Relaxed structures: Pb4SSeTe2

The Se and Te atoms of Pb4SSeTe2 were arranged in different patterns on the sites that they share. All patterns used one cell of 16 atoms with 6 of these sites, and the atoms and the lattice relaxed.

Pb4SSeTe2 (Pmmm), relaxed in HSE06 (VASP):
{"group": "Pmmm", "cell": {"a": 4.462, "b": 6.323, "c": 8.937}, "sites": [["Pb", "1a", 0, 0, 0], ["Pb", "1c", 0, 0, 0.5], ["Pb", "2t", 0.5, 0.5, 0.2583], ["S", "1g", 0, 0.5, 0.5], ["Se", "1e", 0, 0.5, 0], ["Te", "2s", 0.5, 0, 0.2503]]}

Pb4SSeTe2 (Pmmm), relaxed in PBEsol (VASP):
{"group": "Pmmm", "cell": {"a": 4.412, "b": 6.251, "c": 8.834}, "sites": [["Pb", "1a", 0, 0, 0], ["Pb", "1c", 0, 0, 0.5], ["Pb", "2t", 0.5, 0.5, 0.2587], ["S", "1g", 0, 0.5, 0.5], ["Se", "1e", 0, 0.5, 0], ["Te", "2s", 0.5, 0, 0.2502]]}

Pb4SSeTe2 (Fmmm), relaxed in HSE06 (VASP):
{"group": "Fmmm", "cell": {"a": 8.867, "b": 12.645, "c": 17.825}, "sites": [["Pb", "8d", 0.25, 0, 0.25], ["Pb", "8g", 0.2369, 0, 0.5], ["Pb", "16m", 0, 0.2437, 0.385], ["S", "8e", 0.25, 0.25, 0], ["Se", "8i", 0, 0, 0.3727], ["Te", "8f", 0.25, 0.25, 0.25], ["Te", "8i", 0, 0, 0.1208]]}

Pb4SSeTe2 (Fmmm), relaxed in PBEsol (VASP):
{"group": "Fmmm", "cell": {"a": 8.772, "b": 12.504, "c": 17.626}, "sites": [["Pb", "8d", 0.25, 0, 0.25], ["Pb", "8g", 0.235, 0, 0.5], ["Pb", "16m", 0, 0.2438, 0.3853], ["S", "8e", 0.25, 0.25, 0], ["Se", "8i", 0, 0, 0.3718], ["Te", "8f", 0.25, 0.25, 0.25], ["Te", "8i", 0, 0, 0.1204]]}

Pb4SSeTe2 (Fmmm), relaxed in r2SCAN (VASP):
{"group": "Fmmm", "cell": {"a": 8.89, "b": 12.67, "c": 17.862}, "sites": [["Pb", "8d", 0.25, 0, 0.25], ["Pb", "8g", 0.2365, 0, 0.5], ["Pb", "16m", 0, 0.2437, 0.3852], ["S", "8e", 0.25, 0.25, 0], ["Se", "8i", 0, 0, 0.3726], ["Te", "8f", 0.25, 0.25, 0.25], ["Te", "8i", 0, 0, 0.1206]]}

Pb4SSeTe2 (C2), relaxed in HSE06 (VASP):
{"group": "C2", "cell": {"a": 8.879, "b": 18.102, "c": 7.724, "beta": 125.02}, "sites": [["Pb", "4c", 0.227, 0.9973, 0.9709], ["Pb", "4c", 0.2403, 0.6066, 0.4994], ["Pb", "4c", 0.2442, 0.3726, 0.5117], ["Pb", "4c", 0.2492, 0.2533, 0.9844], ["S", "2b", 0, 0.0047, 0.5], ["S", "2b", 0, 0.5059, 0.5], ["Se", "2a", 0, 0.8797, 0], ["Se", "2b", 0, 0.2605, 0.5], ["Te", "2a", 0, 0.1326, 0], ["Te", "2a", 0, 0.3793, 0], ["Te", "2a", 0, 0.6241, 0], ["Te", "2b", 0, 0.7535, 0.5]]}

Pb4SSeTe2 (C2), relaxed in PBEsol (VASP):
{"group": "C2", "cell": {"a": 8.788, "b": 17.749, "c": 7.633, "beta": 125.09}, "sites": [["Pb", "4c", 0.2336, 0.9982, 0.9852], ["Pb", "4c", 0.2459, 0.3754, 0.5111], ["Pb", "4c", 0.2483, 0.6095, 0.5002], ["Pb", "4c", 0.2491, 0.7545, 0.0162], ["S", "2b", 0, 0.0003, 0.5], ["S", "2b", 0, 0.5045, 0.5], ["Se", "2a", 0, 0.8787, 0], ["Se", "2b", 0, 0.2555, 0.5], ["Te", "2a", 0, 0.1329, 0], ["Te", "2a", 0, 0.3783, 0], ["Te", "2a", 0, 0.6231, 0], ["Te", "2b", 0, 0.7515, 0.5]]}

Pb4SSeTe2 (C2), relaxed in r2SCAN (VASP):
{"group": "C2", "cell": {"a": 8.899, "b": 18.126, "c": 7.736, "beta": 125.03}, "sites": [["Pb", "4c", 0.2282, 0.4974, 0.9737], ["Pb", "4c", 0.2419, 0.1067, 0.4995], ["Pb", "4c", 0.2444, 0.8728, 0.5118], ["Pb", "4c", 0.2494, 0.7534, 0.9843], ["S", "2b", 0, 0.0057, 0.5], ["S", "2b", 0, 0.5042, 0.5], ["Se", "2a", 0, 0.3798, 0], ["Se", "2b", 0, 0.7599, 0.5], ["Te", "2a", 0, 0.1242, 0], ["Te", "2a", 0, 0.6327, 0], ["Te", "2a", 0, 0.8794, 0], ["Te", "2b", 0, 0.2536, 0.5]]}

Pb4SSeTe2 (Pmm2), relaxed in HSE06 (VASP):
{"group": "Pmm2", "cell": {"a": 4.429, "b": 6.336, "c": 8.929}, "sites": [["Pb", "1a", 0, 0, 0.0144], ["Pb", "1a", 0, 0, 0.4897], ["Pb", "1d", 0.5, 0.5, 0.2611], ["Pb", "1d", 0.5, 0.5, 0.7193], ["S", "1b", 0, 0.5, 0.5021], ["Se", "1c", 0.5, 0, 0.2566], ["Te", "1b", 0, 0.5, 0.0034], ["Te", "1c", 0.5, 0, 0.7534]]}

Pb4SSeTe2 (Pmm2), relaxed in PBEsol (VASP):
{"group": "Pmm2", "cell": {"a": 4.387, "b": 6.264, "c": 8.806}, "sites": [["Pb", "1a", 0, 0, 0.0166], ["Pb", "1a", 0, 0, 0.4909], ["Pb", "1d", 0.5, 0.5, 0.2658], ["Pb", "1d", 0.5, 0.5, 0.7235], ["S", "1b", 0, 0.5, 0.4972], ["Se", "1c", 0.5, 0, 0.2549], ["Te", "1b", 0, 0.5, 0.9986], ["Te", "1c", 0.5, 0, 0.7527]]}
